Computed properties of Ag2PdAu9 (C2/m)

This crystal was built from Ag2CuIn9 (C2/m; itself made from AgIn3 by substitution) by replacing In by Au, then replacing Cu by Pd.

How was it computed?
PBEsol: plane-wave DFT (our DFT code), gave the structure
HSE06: hybrid DFT (our DFT code), at the PBEsol geometry
MACE-MPA-0: machine-learned potential, relaxed for itself
HISS: hybrid DFT (our DFT code), at the PBEsol geometry

Computing times, on virtual CPUs of a shared AMD EPYC server
Method | k-points | One run
PBEsol (our DFT code) | 6×6×6 | 1.9 min on 1 CPU
r2SCAN (GPAW) | 6×6×6 | not given
mBEEF (VASP) | 6×6×6 | not given
HISS (our DFT code) | 6×6×6 | 1.8 min on 12 CPUs
HSE06 (our DFT code) | 6×6×6 | 2.3 min on 12 CPUs
MACE-MPA-0 | n/a | under 1 s on 1 CPU
One run is the wall time to compute the 12-atom cell from scratch, at fixed geometry with those k-points, plus any analysis of its bands, orbitals and charges, which differs between methods.

HSE06 tends to make a metal's bands too wide and its moments too large, so a GGA is often nearer to measurement. HISS tends to make a metal's bands too wide and its moments too large, so a GGA is often nearer to measurement. HISS is a doubly range-separated hybrid on PBE, with exact exchange only at middle range. The density of states is a broadened average over interpolated bands, and can be 20% or more from the value at the Fermi level itself.

Where are the atoms?
The crystal is monoclinic (C2/m). Its primitive cell in extended XYZ format, in Å:
12
Lattice="-2.8437 -0.0512 7.0386 2.8437 -0.0512 7.0386 0 5.0016 -0.0084" pbc="T T T"
Pd 0 -0.051 7.039
Ag 0 3.242 11.716
Ag 0 1.657 2.353
Au 1.417 4.1 9.361
Au -1.417 0.799 4.708
Au 0 1.577 9.382
Au 1.417 0.799 4.708
Au 1.411 2.45 7.034
Au 0 3.322 4.687
Au -1.411 2.45 7.034
Au -1.417 4.1 9.361
Au 0 0 0

What does the calculation predict?
Property | Method and value
Formation energy (eV/atom) | PBEsol gives −0.058, MACE-MPA-0 gives −0.055
Volume per atom (Å³) | PBEsol gives 16.68, MACE-MPA-0 gives 17.77
Bulk modulus (GPa) | MACE-MPA-0 gives 126
Density of states within 0.4 eV of E_F (states/eV per atom) | PBEsol gives 0.31, HSE06 gives 0.25, HISS gives 0.24

It has no band gap in PBEsol. It has none in HISS or HSE06 either. The force field EAM disagrees on the bulk modulus, giving 161 GPa.

What is known of its stability?
At 0 K, MACE-MPA-0 finds no imaginary vibration in a supercell of 24 atoms.